Relaxed structures: Ti2MoC3

In Ti2MoC3, one Ti atom in 16 (site 1 of 2) was replaced by Sc, Hf or Ta. All runs used one cell of 48 atoms, in which the atoms and the lattice relaxed.

Ti2MoC3 (Pnma), relaxed in PBEsol:
{"group": "Pnma", "cell": {"a": 6.08, "b": 4.297, "c": 9.111}, "sites": [["C", "4c", 0.1243, 0.75, 0.2497], ["C", "4c", 0.1246, 0.75, 0.584], ["C", "4c", 0.1264, 0.75, 0.9158], ["Mo", "4c", 0.1294, 0.25, 0.9104], ["Ti", "4c", 0.1222, 0.25, 0.2501], ["Ti", "4c", 0.1253, 0.25, 0.5824]]}

Ti2MoC3 (Pnma), relaxed in HSE06:
{"group": "Pnma", "cell": {"a": 6.091, "b": 4.294, "c": 9.135}, "sites": [["C", "4c", 0.124, 0.75, 0.5837], ["C", "4c", 0.1243, 0.75, 0.2496], ["C", "4c", 0.1265, 0.75, 0.9154], ["Mo", "4c", 0.1304, 0.25, 0.9061], ["Ti", "4c", 0.1215, 0.25, 0.2488], ["Ti", "4c", 0.1258, 0.25, 0.5809]]}

Sc substituting for Ti (site 1 of 2) in Ti2MoC3 (Pnma), 1 in 16, relaxed in r2SCAN:
48
Lattice="-6.1443 4.3361 0.0028 6.1443 4.3361 -0.0028 0.0042 -4.3361 -9.2141" pbc="T T T"
Ti -2.312 1.084 -8.459
Ti 3.862 1.084 -8.474
Mo 0.793 -3.252 -8.363
C -2.304 -1.078 -8.443
C 0.78 -1.083 -8.43
C 3.84 -1.09 -8.446
C 0.78 3.251 -8.43
Mo 0.825 1.084 -8.325
Ti -0.741 -1.077 -6.922
Ti 2.334 -1.095 -6.9
C -3.825 1.084 -6.897
C -0.759 1.084 -6.905
C 2.316 1.084 -6.912
C 5.381 1.084 -6.923
Ti -0.741 3.245 -6.922
Ti 2.334 3.263 -6.9
Mo -2.262 1.084 -5.459
Mo 3.883 1.084 -5.484
C 0.768 -1.085 -5.381
Ti 0.78 1.084 -5.359
C -2.289 3.252 -5.386
C 0.768 3.253 -5.381
C 3.855 3.252 -5.389
Ti 0.781 5.42 -5.363
Ti -0.762 -1.089 -3.872
C -3.883 1.084 -3.867
C -0.721 1.084 -3.876
Ti -0.762 3.257 -3.872
C -0.756 5.42 -3.851
C 2.297 1.084 -3.823
Mo 2.274 3.203 -3.75
Mo -3.871 3.302 -3.747
Sc -2.316 1.084 -2.308
Ti 0.738 1.084 -2.273
C -5.384 3.249 -2.297
C 3.834 3.205 -2.308
C -2.31 3.299 -2.305
C 0.761 3.255 -2.3
Ti -2.336 5.42 -2.311
Ti 0.756 5.42 -2.326
Mo -0.814 3.329 -0.862
Mo -0.814 7.512 -0.862
C -3.847 5.42 -0.759
C -0.789 5.42 -0.787
C -0.734 1.084 -0.733
Ti -3.86 3.251 -0.733
Ti 2.284 3.253 -0.735
C 2.268 5.42 -0.727

Sc substituting for Ti (site 1 of 2) in Ti2MoC3 (Pnma), 1 in 16, relaxed in PBEsol:
48
Lattice="-6.0949 4.3054 0.003 6.0949 4.3054 -0.003 0.0044 -4.3054 -9.1358" pbc="T T T"
C -2.285 -1.074 -8.367
C 0.772 -1.077 -8.363
C 3.81 -1.078 -8.369
Ti -2.284 1.076 -8.381
Ti 3.817 1.076 -8.383
C 0.772 3.23 -8.363
Mo 0.795 -3.229 -8.312
Mo 0.79 1.076 -8.292
Ti -0.741 -1.075 -6.854
Ti 2.308 -1.083 -6.851
C 2.294 1.076 -6.852
C 5.337 1.076 -6.861
Ti -0.741 3.227 -6.854
Ti 2.308 3.235 -6.851
C -3.797 1.076 -6.841
C -0.757 1.076 -6.848
Mo -2.248 1.076 -5.396
Mo 3.837 1.076 -5.398
C 0.762 -1.079 -5.34
Ti 0.778 1.076 -5.328
C -2.273 3.23 -5.337
C 0.762 3.232 -5.34
C 3.822 3.228 -5.34
Ti 0.762 5.382 -5.329
Ti -0.754 -1.08 -3.825
C -3.849 1.076 -3.833
C -0.715 1.076 -3.841
C 2.284 1.076 -3.799
Ti -0.754 3.233 -3.825
C -0.756 5.382 -3.807
Mo -3.834 3.241 -3.745
Mo 2.261 3.217 -3.748
Sc -2.295 1.076 -2.284
Ti 0.75 1.076 -2.281
C -5.337 3.228 -2.279
C 0.758 3.23 -2.282
C 3.807 3.187 -2.288
C -2.288 3.271 -2.285
Ti -2.306 5.382 -2.283
Ti 0.744 5.382 -2.292
Mo -0.794 3.256 -0.824
C -3.81 5.382 -0.76
C -0.776 5.382 -0.768
Mo -0.794 7.508 -0.824
C -0.731 1.076 -0.732
Ti -3.822 3.23 -0.74
Ti 2.273 3.228 -0.743
C 2.246 5.382 -0.726

Sc substituting for Ti (site 1 of 2) in Ti2MoC3 (Pnma), 1 in 16, relaxed in HSE06:
48
Lattice="-6.1075 4.3081 0.0032 6.1075 4.3081 -0.0032 0.0049 -4.3081 -9.1582" pbc="T T T"
C -2.293 -1.071 -8.39
C 0.773 -1.077 -8.379
C 3.815 -1.083 -8.393
Ti -2.297 1.077 -8.408
Ti 3.84 1.077 -8.426
C 0.773 3.232 -8.379
Mo 0.786 -3.231 -8.303
Mo 0.817 1.077 -8.267
Ti -0.737 -1.068 -6.881
Ti 2.321 -1.089 -6.859
C -3.803 1.077 -6.855
C -0.757 1.077 -6.862
C 2.3 1.077 -6.872
C 5.347 1.077 -6.88
Ti -0.737 3.222 -6.881
Ti 2.321 3.243 -6.859
Mo 3.856 1.077 -5.458
Mo -2.254 1.077 -5.43
C -2.276 3.23 -5.353
C 3.832 3.232 -5.356
C 0.762 -1.076 -5.349
Ti 0.772 1.077 -5.33
C 0.762 3.23 -5.349
Ti 0.78 5.385 -5.328
C -0.712 1.077 -3.852
Ti -0.756 -1.081 -3.849
C -3.859 1.077 -3.848
C 2.283 1.077 -3.796
Ti -0.756 3.235 -3.849
C -0.745 5.385 -3.828
Mo 2.267 3.161 -3.721
Mo -3.84 3.301 -3.718
Sc -2.304 1.077 -2.297
Ti 0.732 1.077 -2.253
C -5.349 3.227 -2.283
C 0.759 3.235 -2.287
C 3.813 3.183 -2.293
C -2.294 3.28 -2.29
Ti -2.319 5.385 -2.293
Ti 0.757 5.385 -2.317
Mo -0.808 3.312 -0.864
Mo -0.808 7.458 -0.864
C -3.823 5.385 -0.753
C -0.782 5.385 -0.783
C -0.728 1.077 -0.726
Ti -3.839 3.229 -0.727
Ti 2.269 3.233 -0.73
C 2.256 5.385 -0.726

Hf substituting for Ti (site 1 of 2) in Ti2MoC3 (Pnma), 1 in 16, relaxed in r2SCAN:
48
Lattice="-6.1471 4.3478 0.0026 6.1471 4.3478 -0.0026 0.0039 -4.3478 -9.2117" pbc="T T T"
Ti 3.864 1.087 -8.455
Mo 0.791 -3.261 -8.365
C -2.303 -1.081 -8.437
C 0.776 -1.09 -8.432
C 3.844 -1.093 -8.44
Ti -2.312 1.087 -8.448
C 0.776 3.264 -8.432
Mo 0.824 1.087 -8.334
Ti -0.743 -1.077 -6.92
Ti 2.333 -1.099 -6.901
C -3.828 1.087 -6.897
C -0.759 1.087 -6.907
C 2.315 1.087 -6.912
C 5.381 1.087 -6.915
Ti -0.743 3.251 -6.92
Ti 2.333 3.273 -6.901
Mo -2.265 1.087 -5.471
Mo 3.873 1.087 -5.475
C 0.771 -1.084 -5.378
Ti 0.765 1.087 -5.369
C -2.295 3.259 -5.386
C 0.771 3.257 -5.378
C 3.852 3.263 -5.389
Ti 0.786 5.435 -5.36
Ti -0.762 -1.101 -3.868
C -3.884 1.087 -3.871
C -0.73 1.087 -3.863
Ti -0.762 3.275 -3.868
C 2.289 1.087 -3.822
Mo 2.26 3.163 -3.767
Mo -3.887 3.358 -3.764
C -0.759 5.435 -3.847
Hf -2.318 1.087 -2.311
Ti 0.749 1.087 -2.269
C 3.838 3.21 -2.309
C -5.385 3.255 -2.296
C -2.309 3.312 -2.306
C 0.763 3.267 -2.298
Ti -2.333 5.435 -2.306
Ti 0.752 5.435 -2.334
Mo -0.792 3.372 -0.838
C -3.848 5.435 -0.759
C -0.784 5.435 -0.786
Mo -0.792 7.498 -0.838
C -0.734 1.087 -0.73
Ti -3.857 3.271 -0.734
Ti 2.29 3.251 -0.737
C 2.282 5.435 -0.737

Hf substituting for Ti (site 1 of 2) in Ti2MoC3 (Pnma), 1 in 16, relaxed in PBEsol:
48
Lattice="-6.1004 4.3139 0.0019 6.1004 4.3139 -0.0019 0.0028 -4.3139 -9.1397" pbc="T T T"
C -2.286 -1.076 -8.369
C 0.77 -1.083 -8.366
C 3.814 -1.081 -8.371
Ti -2.289 1.078 -8.379
Ti 3.824 1.078 -8.375
C 0.77 3.24 -8.366
Mo 0.792 -3.235 -8.317
Mo 0.795 1.078 -8.298
Ti -0.742 -1.074 -6.857
Ti 2.31 -1.086 -6.854
C -0.757 1.078 -6.854
C 2.295 1.078 -6.857
C 5.34 1.078 -6.859
Ti -0.742 3.231 -6.857
Ti 2.31 3.243 -6.854
C -3.8 1.078 -6.845
Mo -2.25 1.078 -5.413
Mo 3.836 1.078 -5.397
C 0.763 -1.078 -5.341
Ti 0.767 1.078 -5.336
C -2.279 3.233 -5.342
C 0.763 3.234 -5.341
C 3.822 3.238 -5.344
Ti 0.767 5.392 -5.33
Ti -0.755 -1.09 -3.828
C -3.856 1.078 -3.844
C -0.721 1.078 -3.836
C 2.275 1.078 -3.798
Ti -0.755 3.247 -3.828
Mo 2.248 3.173 -3.761
Mo -3.852 3.298 -3.759
C -0.759 5.392 -3.811
Hf -2.298 1.078 -2.287
Ti 0.754 1.078 -2.272
C -5.343 3.231 -2.28
C 0.758 3.24 -2.282
C 3.81 3.186 -2.289
C -2.291 3.285 -2.288
Ti -2.31 5.392 -2.282
Ti 0.74 5.392 -2.305
Mo -0.782 3.31 -0.809
C -3.815 5.392 -0.759
C -0.776 5.392 -0.772
Mo -0.782 7.475 -0.809
C -0.727 1.078 -0.723
Ti -3.825 3.245 -0.739
Ti 2.276 3.226 -0.741
C 2.258 5.392 -0.731

Hf substituting for Ti (site 1 of 2) in Ti2MoC3 (Pnma), 1 in 16, relaxed in HSE06:
48
Lattice="-6.1103 4.321 0.0032 6.1103 4.321 -0.0032 0.0048 -4.321 -9.1549" pbc="T T T"
C -2.292 -1.075 -8.383
C 0.77 -1.086 -8.38
C 3.819 -1.085 -8.386
Ti -2.297 1.08 -8.398
Ti 3.844 1.08 -8.403
C 0.77 3.247 -8.38
Mo 0.788 -3.241 -8.308
Mo 0.819 1.08 -8.273
Ti -0.739 -1.07 -6.879
Ti 2.321 -1.095 -6.859
C -3.805 1.08 -6.855
C -0.757 1.08 -6.863
C 2.298 1.08 -6.87
C 5.345 1.08 -6.872
Ti -0.739 3.23 -6.879
Ti 2.321 3.255 -6.859
Mo -2.254 1.08 -5.443
Mo 3.835 1.08 -5.442
C -2.281 3.237 -5.352
C 3.829 3.245 -5.355
C 0.764 -1.076 -5.346
Ti 0.76 1.08 -5.339
C 0.764 3.237 -5.346
Ti 0.781 5.401 -5.327
C -3.862 1.08 -3.854
Ti -0.753 -1.093 -3.845
C -0.716 1.08 -3.841
C 2.274 1.08 -3.796
Ti -0.753 3.254 -3.845
C -0.748 5.401 -3.823
Mo 2.26 3.131 -3.741
Mo -3.851 3.351 -3.738
Hf -2.303 1.08 -2.297
Ti 0.746 1.08 -2.252
C -5.35 3.234 -2.281
C 0.76 3.247 -2.284
C 3.818 3.184 -2.295
C -2.292 3.298 -2.292
Ti -2.318 5.401 -2.291
Ti 0.75 5.401 -2.321
Mo -0.793 3.36 -0.839
C -3.825 5.401 -0.754
C -0.779 5.401 -0.783
Mo -0.793 7.443 -0.839
C -0.725 1.08 -0.719
Ti -3.837 3.249 -0.729
Ti 2.273 3.233 -0.732
C 2.265 5.401 -0.732

Ta substituting for Ti (site 1 of 2) in Ti2MoC3 (Pnma), 1 in 16, relaxed in r2SCAN:
48
Lattice="-6.1359 4.3446 -0.0007 6.1359 4.3446 0.0007 -0.0011 -4.3446 -9.1885" pbc="T T T"
C -2.303 -1.082 -8.415
C 0.771 -1.096 -8.416
C 3.833 -1.09 -8.415
Ti -2.307 1.086 -8.421
Mo 0.802 1.086 -8.355
Ti 3.852 1.086 -8.433
C 0.771 3.268 -8.416
Mo 0.788 -3.258 -8.345
Ti -0.745 -1.076 -6.89
Ti 2.324 -1.094 -6.893
C -3.829 1.086 -6.886
C -0.764 1.086 -6.896
C 2.306 1.086 -6.896
C 5.369 1.086 -6.89
Ti -0.745 3.249 -6.89
Ti 2.324 3.266 -6.893
C 0.765 -1.082 -5.364
Mo -2.275 1.086 -5.444
Ti 0.75 1.086 -5.355
Mo 3.867 1.086 -5.446
C -2.299 3.258 -5.372
C 0.765 3.254 -5.364
C 3.837 3.259 -5.371
Ti 0.784 5.431 -5.34
Ti -0.776 -1.095 -3.84
C -3.852 1.086 -3.838
C -0.762 1.086 -3.821
C 2.273 1.086 -3.813
Mo 2.239 3.14 -3.783
Ti -0.776 3.268 -3.84
Mo -3.897 3.377 -3.784
C -0.762 5.431 -3.832
Ta -2.319 1.086 -2.303
Ti 0.736 1.086 -2.265
C 3.831 3.242 -2.301
C -5.371 3.253 -2.293
C -2.305 3.275 -2.302
C 0.765 3.264 -2.292
Ti -2.326 5.431 -2.299
Ti 0.755 5.431 -2.328
C -0.761 1.086 -0.754
Ti 2.302 3.245 -0.752
Ti -3.834 3.272 -0.753
Mo -0.76 3.382 -0.804
C -3.837 5.431 -0.764
C -0.779 5.431 -0.787
C 2.308 5.431 -0.766
Mo -0.76 7.48 -0.804

Ta substituting for Ti (site 1 of 2) in Ti2MoC3 (Pnma), 1 in 16, relaxed in PBEsol:
48
Lattice="-6.09 4.3094 -0.0012 6.09 4.3094 0.0012 -0.0018 -4.3094 -9.1221" pbc="T T T"
C -2.286 -1.076 -8.354
C 0.767 -1.084 -8.353
C 3.804 -1.078 -8.352
Ti -2.288 1.077 -8.361
Ti 3.814 1.077 -8.359
C 0.767 3.239 -8.353
Mo 0.782 -3.232 -8.308
Mo 0.789 1.077 -8.311
Ti -0.745 -1.072 -6.837
Ti 2.3 -1.083 -6.846
C -3.801 1.077 -6.838
C -0.76 1.077 -6.847
C 2.286 1.077 -6.843
C 5.327 1.077 -6.84
Ti -0.745 3.226 -6.837
Ti 2.3 3.238 -6.846
Mo -2.258 1.077 -5.39
Mo 3.826 1.077 -5.374
C 0.758 -1.075 -5.329
Ti 0.751 1.077 -5.322
C -2.281 3.229 -5.331
C 0.758 3.23 -5.329
C 3.809 3.235 -5.33
Ti 0.767 5.387 -5.312
Ti -0.764 -1.085 -3.809
C -3.827 1.077 -3.815
C -0.748 1.077 -3.8
C 2.263 1.077 -3.791
Ti -0.764 3.24 -3.809
Mo 2.237 3.155 -3.769
Mo -3.853 3.309 -3.771
C -0.759 5.387 -3.8
Ta -2.297 1.077 -2.28
Ti 0.745 1.077 -2.268
C -5.331 3.228 -2.278
C 0.759 3.236 -2.277
C 3.803 3.212 -2.283
C -2.287 3.252 -2.284
Ti -2.304 5.387 -2.278
Ti 0.743 5.387 -2.301
Ti -3.807 3.243 -0.752
Ti 2.283 3.221 -0.751
Mo -0.763 3.318 -0.788
C -3.808 5.387 -0.763
C -0.773 5.387 -0.774
C 2.282 5.387 -0.755
Mo -0.763 7.455 -0.788
C -0.751 1.077 -0.745
